Relaxed structures: GaInNAs

In GaInNAs, every In atom was replaced by B or Sb. Each began in the structure of GaInNAs, and the atoms and the lattice relaxed within its symmetry.

GaInNAs (Pmn21), relaxed in LDA (VASP):
{"group": "Pmn2_1", "cell": {"a": 3.733, "b": 7.411, "c": 5.251}, "sites": [["As", "2a", 0, 0.8733, 0.7298], ["Ga", "2a", 0, 0.1612, 0.9512], ["In", "2a", 0, 0.6046, 0.0482], ["N", "2a", 0, 0.3869, 0.7709]]}

GaInNAs (Pmn21), relaxed in r2SCAN+rVV10 (VASP):
{"group": "Pmn2_1", "cell": {"a": 3.77, "b": 7.459, "c": 5.298}, "sites": [["As", "2a", 0, 0.8727, 0.7288], ["Ga", "2a", 0, 0.1601, 0.9523], ["In", "2a", 0, 0.6046, 0.0482], ["N", "2a", 0, 0.3862, 0.7708]]}

GaInNAs (Pmn21), relaxed in OFR2 (VASP):
{"group": "Pmn2_1", "cell": {"a": 3.769, "b": 7.458, "c": 5.299}, "sites": [["As", "2a", 0, 0.8727, 0.7286], ["Ga", "2a", 0, 0.1597, 0.9519], ["In", "2a", 0, 0.6048, 0.0483], ["N", "2a", 0, 0.386, 0.7711]]}

GaInNAs (Pmn21), relaxed in rev-vdW-DF2 (CP2K):
{"group": "Pmn2_1", "cell": {"a": 3.823, "b": 7.601, "c": 5.374}, "sites": [["As", "2a", 0, 0.8735, 0.7298], ["Ga", "2a", 0, 0.1623, 0.951], ["In", "2a", 0, 0.6046, 0.0479], ["N", "2a", 0, 0.3872, 0.7712]]}

GaInNAs (Pmn21), relaxed in WC (SIESTA):
{"group": "Pmn2_1", "cell": {"a": 3.79, "b": 7.524, "c": 5.333}, "sites": [["As", "2a", 0, 0.8727, 0.7303], ["Ga", "2a", 0, 0.1611, 0.9513], ["In", "2a", 0, 0.6042, 0.0479], ["N", "2a", 0, 0.3869, 0.7705]]}

GaSbNAs (Pmn21), unstable to distortion according to a learned potential, relaxed in PBEsol (our DFT code):
{"group": "Pmn2_1", "cell": {"a": 4.183, "b": 7.268, "c": 5.121}, "sites": [["As", "2a", 0, 0.8538, 0.7309], ["Ga", "2a", 0, 0.1494, 0.959], ["N", "2a", 0, 0.3663, 0.7366], ["Sb", "2a", 0, 0.5726, 0.0734]]}

GaSbNAs (Pmn21), unstable to distortion according to a learned potential, relaxed in LDA (VASP):
{"group": "Pmn2_1", "cell": {"a": 4.114, "b": 7.224, "c": 5.126}, "sites": [["As", "2a", 0, 0.8532, 0.731], ["Ga", "2a", 0, 0.1475, 0.9591], ["N", "2a", 0, 0.362, 0.736], ["Sb", "2a", 0, 0.572, 0.0738]]}

GaSbNAs (Pmn21), unstable to distortion according to a learned potential, relaxed in r2SCAN+rVV10 (VASP):
{"group": "Pmn2_1", "cell": {"a": 4.163, "b": 7.281, "c": 5.142}, "sites": [["As", "2a", 0, 0.8544, 0.7322], ["Ga", "2a", 0, 0.1485, 0.9604], ["N", "2a", 0, 0.3629, 0.7356], ["Sb", "2a", 0, 0.5735, 0.0719]]}

GaSbNAs (Pmn21), unstable to distortion according to a learned potential, relaxed in OFR2 (VASP):
{"group": "Pmn2_1", "cell": {"a": 4.182, "b": 7.272, "c": 5.128}, "sites": [["As", "2a", 0, 0.8558, 0.731], ["Ga", "2a", 0, 0.1497, 0.9608], ["N", "2a", 0, 0.3658, 0.7367], ["Sb", "2a", 0, 0.5744, 0.0715]]}

GaSbNAs (Pmn21), unstable to distortion according to a learned potential, relaxed in HSE06 (our DFT code):
{"group": "Pmn2_1", "cell": {"a": 4.196, "b": 7.274, "c": 5.126}, "sites": [["As", "2a", 0, 0.8535, 0.7333], ["Ga", "2a", 0, 0.1509, 0.9593], ["N", "2a", 0, 0.3667, 0.7372], ["Sb", "2a", 0, 0.5714, 0.0702]]}

GaSbNAs (Pmn21), unstable to distortion according to a learned potential, relaxed in WC (SIESTA):
{"group": "Pmn2_1", "cell": {"a": 4.288, "b": 7.339, "c": 5.092}, "sites": [["As", "2a", 0, 0.8558, 0.727], ["Ga", "2a", 0, 0.1509, 0.9577], ["N", "2a", 0, 0.3697, 0.7377], ["Sb", "2a", 0, 0.5762, 0.0776]]}
